Relaxed structures: Sn2Si3

In Sn2Si3, every Sn atom was replaced by C or Pb. Each began in the structure of Sn2Si3, and the atoms and the lattice relaxed within its symmetry.

Sn2Si3 (C2/m), relaxed in r2SCAN:
{"group": "C2/m", "cell": {"a": 21.403, "b": 4.165, "c": 5.911, "beta": 105.72}, "sites": [["Si", "4i", 0.0498, 0.5, 0.948], ["Si", "4i", 0.1499, 0.5, 0.2449], ["Si", "4i", 0.243, 0.5, 0.1005], ["Sn", "4i", 0.0536, 0, 0.6954], ["Sn", "4i", 0.1617, 0, 0.5151]]}

Sn2Si3 (C2/m), relaxed in PBEsol:
{"group": "C2/m", "cell": {"a": 21.322, "b": 4.153, "c": 5.885, "beta": 105.69}, "sites": [["Si", "4i", 0.0497, 0.5, 0.9478], ["Si", "4i", 0.1497, 0.5, 0.2447], ["Si", "4i", 0.2426, 0.5, 0.0988], ["Sn", "4i", 0.054, 0, 0.695], ["Sn", "4i", 0.1626, 0, 0.5152]]}

C2Si3 (C2/m), relaxed in r2SCAN:
{"group": "C2/m", "cell": {"a": 16.712, "b": 3.16, "c": 4.789, "beta": 105.94}, "sites": [["C", "4i", 0.0431, 0, 0.6305], ["C", "4i", 0.1258, 0, 0.5243], ["Si", "4i", 0.049, 0.5, 0.868], ["Si", "4i", 0.1448, 0.5, 0.3189], ["Si", "4i", 0.233, 0, 0.8143]]}

C2Si3 (C2/m), relaxed in PBEsol:
{"group": "C2/m", "cell": {"a": 16.61, "b": 3.142, "c": 4.798, "beta": 105.82}, "sites": [["C", "4i", 0.0427, 0, 0.6269], ["C", "4i", 0.1245, 0, 0.5223], ["Si", "4i", 0.0492, 0.5, 0.8664], ["Si", "4i", 0.145, 0.5, 0.3189], ["Si", "4i", 0.2316, 0, 0.812]]}

Pb2Si3 (C2/m), relaxed in PBEsol:
{"group": "C2/m", "cell": {"a": 21.662, "b": 4.235, "c": 6.051, "beta": 105.7}, "sites": [["Pb", "4i", 0.0565, 0, 0.6962], ["Pb", "4i", 0.1682, 0, 0.5107], ["Si", "4i", 0.0491, 0.5, 0.9522], ["Si", "4i", 0.1488, 0.5, 0.2321], ["Si", "4i", 0.24, 0.5, 0.0881]]}

Pb2Si3 (C2/m), relaxed in r2SCAN+rVV10:
{"group": "C2/m", "cell": {"a": 21.667, "b": 4.235, "c": 6.047, "beta": 105.71}, "sites": [["Pb", "4i", 0.0557, 0, 0.6974], ["Pb", "4i", 0.1666, 0, 0.5109], ["Si", "4i", 0.0492, 0.5, 0.9524], ["Si", "4i", 0.149, 0.5, 0.2332], ["Si", "4i", 0.2405, 0.5, 0.0908]]}

Pb2Si3 (C2/m), held on the lattice of Sn2Si3, relaxed in r2SCAN:
{"group": "C2/m", "cell": {"a": 21.405, "b": 4.167, "c": 5.907, "beta": 105.71}, "sites": [["Pb", "4i", 0.0565, 0, 0.6957], ["Pb", "4i", 0.1679, 0, 0.5113], ["Si", "4i", 0.0489, 0.5, 0.9516], ["Si", "4i", 0.1486, 0.5, 0.2327], ["Si", "4i", 0.2398, 0.5, 0.0882]]}

Pb2Si3 (C2/m), held on the lattice of Sn2Si3, relaxed in PBEsol:
{"group": "C2/m", "cell": {"a": 21.321, "b": 4.157, "c": 5.879, "beta": 105.68}, "sites": [["Pb", "4i", 0.058, 0, 0.6925], ["Pb", "4i", 0.1708, 0, 0.511], ["Si", "4i", 0.0486, 0.5, 0.9494], ["Si", "4i", 0.1479, 0.5, 0.2312], ["Si", "4i", 0.2387, 0.5, 0.083]]}
